Relaxed structures: Ca3ZnN

In Ca3ZnN, one N atom in 8 was replaced by O or As. All runs used one cell of 40 atoms, in which the atoms and the lattice relaxed.

O substituting for N in Ca3ZnN (Pm-3m), 1 in 8, relaxed in r2SCAN:
{"group": "Pm-3m", "cell": {"a": 9.725}, "sites": [["Ca", "6e", 0, 0, 0.2535], ["Ca", "6f", 0.2506, 0.5, 0.5], ["Ca", "12h", 0, 0.2508, 0.5], ["N", "1b", 0.5, 0.5, 0.5], ["N", "3c", 0, 0.5, 0.5], ["N", "3d", 0, 0, 0.5], ["O", "1a", 0, 0, 0], ["Zn", "8g", 0.2469, 0.2469, 0.2469]]}

O substituting for N in Ca3ZnN (Pm-3m), 1 in 8, relaxed in PBEsol:
{"group": "Pm-3m", "cell": {"a": 9.641}, "sites": [["Ca", "6e", 0, 0, 0.2534], ["Ca", "6f", 0.2505, 0.5, 0.5], ["Ca", "12h", 0, 0.2508, 0.5], ["N", "1b", 0.5, 0.5, 0.5], ["N", "3c", 0, 0.5, 0.5], ["N", "3d", 0, 0, 0.5], ["O", "1a", 0, 0, 0], ["Zn", "8g", 0.2471, 0.2471, 0.2471]]}

O substituting for N in Ca3ZnN (Pm-3m), 1 in 8, relaxed in HSE06:
{"group": "Pm-3m", "cell": {"a": 9.779}, "sites": [["Ca", "6e", 0, 0, 0.254], ["Ca", "6f", 0.2507, 0.5, 0.5], ["Ca", "12h", 0, 0.251, 0.5], ["N", "1b", 0.5, 0.5, 0.5], ["N", "3c", 0, 0.5, 0.5], ["N", "3d", 0, 0, 0.5], ["O", "1a", 0, 0, 0], ["Zn", "8g", 0.2472, 0.2472, 0.2472]]}

As substituting for N in Ca3ZnN (Pm-3m), 1 in 8, relaxed in r2SCAN:
40
Lattice="9.8962 -0.005 0.0049 -0.005 9.8968 0.0048 0.0049 0.0047 9.8998" pbc="T T T"
Ca 7.395 7.441 0.016
Ca 5.176 2.178 2.193
Ca 2.157 9.666 2.21
As 2.468 2.477 2.483
N 7.416 2.474 2.486
Ca 7.163 4.987 2.457
Ca 9.85 7.168 2.476
N 2.466 7.425 2.486
N 7.414 7.423 2.488
Ca 4.978 7.677 2.501
Ca 7.664 9.858 2.52
Ca 9.657 2.771 2.779
Ca 2.775 5.185 2.761
Ca 7.178 2.489 4.999
Zn 9.825 5.054 5.033
Ca 7.433 7.405 4.961
Ca 2.437 7.662 4.999
Zn 5.043 9.836 5.032
Zn 9.867 9.874 4.991
Zn 5.007 5.016 5.071
Ca 2.751 2.19 5.191
Ca 9.854 2.444 7.198
Ca 2.454 4.992 7.198
Ca 7.4 0.004 7.417
N 2.471 2.479 7.433
N 7.419 2.477 7.436
N 2.468 7.428 7.436
Ca 4.941 7.407 7.418
N 7.416 7.425 7.438
Ca 7.438 4.949 7.455
Ca 9.892 7.443 7.458
Ca 4.984 2.509 7.673
Ca 2.483 9.864 7.673
Ca 2.19 2.769 9.675
Zn 9.79 5.015 9.844
Zn 5.008 9.796 9.843
Zn 9.826 9.834 9.806
Ca 7.66 2.464 9.873
Zn 4.966 4.976 9.885
Ca 2.499 7.194 9.872

As substituting for N in Ca3ZnN (Pm-3m), 1 in 8, relaxed in PBEsol:
40
Lattice="9.8094 -0.0055 0.006 -0.0055 9.8089 0.0063 0.006 0.0063 9.7944" pbc="T T T"
Ca 7.324 7.377 0.015
Ca 5.132 2.178 2.094
Ca 2.154 9.58 2.108
Ca 7.113 4.94 2.429
As 2.447 2.455 2.458
N 7.352 2.452 2.461
Ca 9.767 7.118 2.45
N 2.444 7.36 2.461
N 7.349 7.357 2.464
Ca 4.931 7.596 2.477
Ca 7.584 9.774 2.499
Ca 9.571 2.727 2.827
Ca 2.735 5.14 2.814
Ca 7.051 2.468 4.947
Ca 7.373 7.337 4.912
Ca 2.41 7.663 4.948
Zn 9.771 9.786 4.923
Zn 4.985 4.984 5.026
Zn 9.729 5.042 4.977
Zn 5.041 9.714 4.97
Ca 2.796 2.094 5.141
Ca 9.771 2.422 7.06
Ca 2.442 4.946 7.053
Ca 7.339 0.007 7.336
Ca 4.896 7.346 7.337
N 2.45 2.458 7.355
N 7.354 2.456 7.358
Ca 7.37 4.904 7.38
N 2.447 7.363 7.358
N 7.352 7.36 7.361
Ca 9.808 7.374 7.385
Ca 4.938 2.489 7.656
Ca 2.452 9.78 7.663
Ca 2.103 2.822 9.569
Zn 4.974 9.678 9.745
Zn 9.719 9.736 9.696
Ca 7.658 2.443 9.769
Zn 4.932 4.934 9.799
Zn 9.663 5.006 9.752
Ca 2.484 7.063 9.769

As substituting for N in Ca3ZnN (Pm-3m), 1 in 8, relaxed in HSE06:
40
Lattice="9.9719 -0.0016 0.0019 -0.0016 9.9713 0.0013 0.0019 0.0013 9.9727" pbc="T T T"
Ca 7.464 7.489 0.005
Ca 5.216 2.378 2.397
Ca 2.371 9.738 2.401
As 2.487 2.496 2.5
N 7.473 2.495 2.501
Ca 7.374 5.032 2.489
Ca 9.921 7.382 2.493
N 2.486 7.481 2.501
N 7.472 7.48 2.502
Ca 5.024 7.579 2.51
Ca 7.57 9.929 2.514
Ca 9.73 2.611 2.604
Ca 2.602 5.224 2.601
Ca 7.387 2.505 5.039
Zn 4.995 5.012 5.019
Zn 9.945 5.011 5.008
Ca 7.481 7.471 4.999
Ca 2.477 7.566 5.038
Zn 5.006 9.958 5.015
Zn 9.953 9.96 5.007
Ca 2.59 2.396 5.229
Ca 9.923 2.484 7.401
Ca 2.478 5.033 7.403
Ca 7.466 -0.001 7.477
N 2.488 2.496 7.486
N 7.474 2.495 7.487
Ca 7.483 4.991 7.498
N 2.487 7.482 7.487
Ca 4.984 7.472 7.479
N 7.473 7.481 7.488
Ca 9.963 7.49 7.497
Ca 5.025 2.507 7.574
Ca 2.497 9.93 7.571
Ca 2.387 2.596 9.744
Ca 7.561 2.486 9.936
Ca 2.498 7.398 9.936
Zn 4.994 5.002 9.969
Zn 9.941 5.004 9.96
Zn 5.002 9.951 9.968
Zn 9.952 9.95 9.957
